Relaxed structures: YRhBi2

In YRhBi2, one Rh atom in 8 was replaced by Ag or Au. All runs used one cell of 32 atoms, in which the atoms and the lattice relaxed.

YRhBi2 (C2/m), relaxed in r2SCAN (doubtful: the cells may differ in a second way, such as a distortion that only some of them made, so their differences needn't come from the stated change):
{"group": "C2/m", "cell": {"a": 6.459, "b": 6.446, "c": 10.091, "beta": 108.55}, "sites": [["Bi", "4e", 0.25, 0.25, 0], ["Bi", "4i", 0.1691, 0.5, 0.338], ["Rh", "4h", 0, 0.2496, 0.5], ["Y", "4i", 0.1388, 0, 0.2761]]}

YRhBi2 (C2/m), relaxed in PBEsol:
{"group": "C2/m", "cell": {"a": 6.378, "b": 6.373, "c": 9.968, "beta": 108.6}, "sites": [["Bi", "4e", 0.25, 0.25, 0], ["Bi", "4i", 0.1658, 0.5, 0.3311], ["Rh", "4h", 0, 0.2502, 0.5], ["Y", "4i", 0.1396, 0, 0.2786]]}

Ag substituting for Rh in YRhBi2 (C2/m), 1 in 8, relaxed in r2SCAN (doubtful: the cells may differ in a second way, such as a distortion that only some of them made, so their differences needn't come from the stated change):
32
Lattice="-9.3462 0.1454 0.1022 -0.1454 9.3462 -0.1022 2.4072 2.4072 -9.37" pbc="T T T"
Bi 0.058 2.458 -9.339
Bi -2.313 4.825 -9.319
Bi -4.652 7.179 -9.33
Bi -7.017 9.537 -9.327
Y -2.282 2.383 -6.847
Y -6.956 2.54 -6.805
Y -7.001 7.198 -6.796
Y -2.357 7.194 -6.839
Bi 0.124 4.886 -6.197
Bi 0.089 9.592 -6.157
Bi -4.715 4.829 -6.133
Bi -4.613 9.558 -6.095
Rh -0.12 7.313 -4.767
Rh -2.184 9.378 -4.754
Rh -0.243 2.651 -4.685
Ag -2.29 4.697 -4.685
Rh -4.818 7.225 -4.685
Rh -6.89 9.297 -4.685
Rh -4.906 2.527 -4.603
Rh -6.971 4.591 -4.616
Bi -7.151 7.02 -3.275
Bi -7.185 2.318 -3.213
Bi -2.479 2.283 -3.173
Bi -2.421 7.123 -3.237
Y -4.791 9.408 -2.574
Y -0.133 9.363 -2.565
Y 0.024 4.689 -2.523
Y -4.787 4.765 -2.531
Bi -2.417 4.721 -0.051
Bi -0.05 2.349 -0.031
Bi -4.771 7.06 -0.04
Bi -7.13 9.424 -0.043

Ag substituting for Rh in YRhBi2 (C2/m), 1 in 8, relaxed in PBEsol:
32
Lattice="-9.0664 -0.0012 0.0142 0.0012 9.0664 -0.0142 2.282 2.282 -9.4393" pbc="T T T"
Bi -6.783 4.544 -9.422
Bi -4.517 6.815 -9.424
Bi -6.783 9.082 -9.425
Y -2.256 2.242 -6.855
Y -6.794 2.274 -6.786
Y -6.785 6.805 -6.789
Y -2.265 6.835 -6.849
Bi -4.561 4.542 -6.316
Bi 0.056 4.55 -6.349
Bi -4.524 9.081 -6.297
Bi 0.019 9.077 -6.317
Rh -2.241 9.078 -4.76
Rh -4.575 2.247 -4.711
Rh 0.032 2.25 -4.72
Rh -6.796 4.523 -4.679
Ag -2.236 4.518 -4.72
Rh -4.574 6.856 -4.72
Rh 0.035 6.857 -4.728
Rh -6.787 9.069 -4.72
Bi -2.268 2.226 -3.09
Bi -6.795 2.263 -3.122
Bi -6.799 6.806 -3.142
Bi -2.26 6.843 -3.124
Y -4.523 9.067 -2.65
Y 0.008 9.076 -2.653
Y -4.553 4.547 -2.59
Y 0.04 4.538 -2.584
Bi -4.535 2.264 0.003
Bi -2.264 4.535 -0.003
Bi -4.533 6.799 -0.015
Bi -6.8 9.065 -0.014
Bi -2.262 9.065 -0.017

Ag substituting for Rh in YRhBi2 (C2/m), 1 in 8, relaxed in HSE06 (doubtful: the cells may differ in a second way, such as a distortion that only some of them made, so their differences needn't come from the stated change):
32
Lattice="-9.33 0.158 0.1081 -0.158 9.33 -0.1081 2.4064 2.4064 -9.3045" pbc="T T T"
Bi 0.059 2.462 -9.266
Bi -4.645 7.179 -9.262
Bi -7.006 9.534 -9.259
Bi -2.309 4.83 -9.247
Y -2.279 2.374 -6.792
Y -6.953 2.545 -6.763
Y -6.999 7.193 -6.75
Y -2.364 7.192 -6.786
Bi -4.729 4.821 -6.092
Bi 0.126 4.882 -6.148
Bi 0.087 9.579 -6.102
Bi -4.613 9.552 -6.038
Rh -0.247 2.654 -4.652
Ag -2.301 4.707 -4.652
Rh -4.814 7.221 -4.652
Rh -0.125 7.312 -4.735
Rh -6.881 9.287 -4.652
Rh -2.177 9.371 -4.723
Rh -4.906 2.531 -4.57
Rh -6.964 4.583 -4.582
Bi -7.146 7.019 -3.267
Bi -7.173 2.32 -3.202
Bi -2.475 2.28 -3.157
Bi -2.415 7.136 -3.213
Y -4.786 9.406 -2.554
Y 0.032 4.685 -2.512
Y -4.786 4.771 -2.519
Y -0.139 9.359 -2.542
Bi -2.424 4.715 -0.058
Bi -0.056 2.347 -0.039
Bi -4.772 7.051 -0.043
Bi -7.127 9.412 -0.046

Au substituting for Rh in YRhBi2 (C2/m), 1 in 8, relaxed in r2SCAN (doubtful: the cells may differ in a second way, such as a distortion that only some of them made, so their differences needn't come from the stated change):
32
Lattice="-9.3777 0.1504 0.108 -0.1504 9.3777 -0.108 2.4202 2.4202 -9.3175" pbc="T T T"
Bi 2.373 4.779 -9.342
Bi -2.325 4.855 -9.27
Bi -4.658 7.208 -9.286
Bi -7.042 9.58 -9.287
Y -2.298 2.435 -6.797
Y -6.961 2.531 -6.76
Y -2.369 7.168 -6.777
Y -7.021 7.272 -6.771
Bi 0.157 4.908 -6.174
Bi -4.732 4.859 -6.068
Bi -4.622 9.6 -6.066
Bi 0.082 9.643 -6.141
Rh -0.102 7.367 -4.756
Rh -0.232 2.652 -4.659
Au -2.266 4.686 -4.659
Rh -4.862 7.282 -4.659
Rh -6.927 9.347 -4.659
Rh -2.186 9.411 -4.742
Rh -4.947 2.522 -4.562
Rh -6.991 4.606 -4.576
Bi -7.179 7.042 -3.252
Bi -7.223 2.338 -3.177
Bi -2.439 7.152 -3.249
Bi -2.487 2.263 -3.144
Y -0.111 9.382 -2.558
Y -0.015 4.718 -2.521
Y -4.748 4.789 -2.54
Y -4.852 9.442 -2.547
Bi -2.359 0.047 0.024
Bi -2.435 4.745 -0.047
Bi -4.788 7.078 -0.031
Bi -7.16 9.462 -0.031

Au substituting for Rh in YRhBi2 (C2/m), 1 in 8, relaxed in PBEsol:
32
Lattice="-9.1302 0.0151 0.0578 -0.0151 9.1302 -0.0578 2.3395 2.3395 -9.3699" pbc="T T T"
Bi -4.506 2.348 -9.318
Bi -6.785 4.636 -9.302
Bi -2.234 4.631 -9.339
Bi -4.506 6.918 -9.342
Y -2.25 2.299 -6.784
Y -2.271 6.87 -6.771
Y -6.813 2.297 -6.693
Y -6.818 6.937 -6.737
Bi 0.14 4.635 -6.328
Bi 0.031 9.198 -6.326
Bi -4.562 4.641 -6.184
Bi -4.508 9.214 -6.244
Rh -2.186 9.144 -4.756
Rh 0.019 2.321 -4.685
Au -2.133 4.472 -4.685
Rh -4.687 7.026 -4.685
Rh 0.014 7.006 -4.744
Rh -6.816 9.155 -4.685
Rh -4.667 2.326 -4.626
Rh -6.804 4.525 -4.614
Bi -2.301 6.901 -3.186
Bi -6.875 6.847 -3.126
Bi -2.296 2.2 -3.042
Bi -6.859 2.309 -3.043
Y 0.042 9.152 -2.677
Y -4.53 4.61 -2.599
Y 0.04 4.589 -2.586
Y -4.598 9.158 -2.633
Bi -0.008 6.846 -0.052
Bi -2.296 9.125 -0.067
Bi -2.292 4.574 -0.031
Bi -4.579 6.846 -0.028

Au substituting for Rh in YRhBi2 (C2/m), 1 in 8, relaxed in HSE06 (doubtful: the cells may differ in a second way, such as a distortion that only some of them made, so their differences needn't come from the stated change):
32
Lattice="-9.3521 0.1493 0.1132 -0.1493 9.3521 -0.1132 2.4198 2.4198 -9.2557" pbc="T T T"
Bi 0.067 2.469 -9.222
Bi -2.312 4.848 -9.204
Bi -4.633 7.191 -9.22
Bi -7.008 9.553 -9.223
Y -2.3 2.416 -6.744
Y -6.952 2.527 -6.724
Y -7.001 7.238 -6.725
Y -2.363 7.164 -6.731
Bi 0.151 4.9 -6.133
Bi 0.094 9.622 -6.091
Bi -4.735 4.829 -6.035
Bi -4.607 9.571 -6.015
Rh -0.087 7.357 -4.725
Rh -2.165 9.402 -4.71
Rh -0.239 2.659 -4.628
Au -2.275 4.695 -4.628
Rh -4.833 7.253 -4.628
Rh -6.895 9.315 -4.628
Rh -4.937 2.506 -4.531
Rh -6.982 4.585 -4.546
Bi -7.202 2.326 -3.165
Bi -7.152 7.027 -3.241
Bi -2.409 7.155 -3.22
Bi -2.48 2.269 -3.122
Y 0.003 4.72 -2.511
Y -4.744 4.783 -2.525
Y -4.818 9.42 -2.531
Y -0.107 9.372 -2.532
Bi -2.428 4.732 -0.052
Bi -0.049 2.353 -0.034
Bi -4.772 7.053 -0.036
Bi -7.133 9.428 -0.033
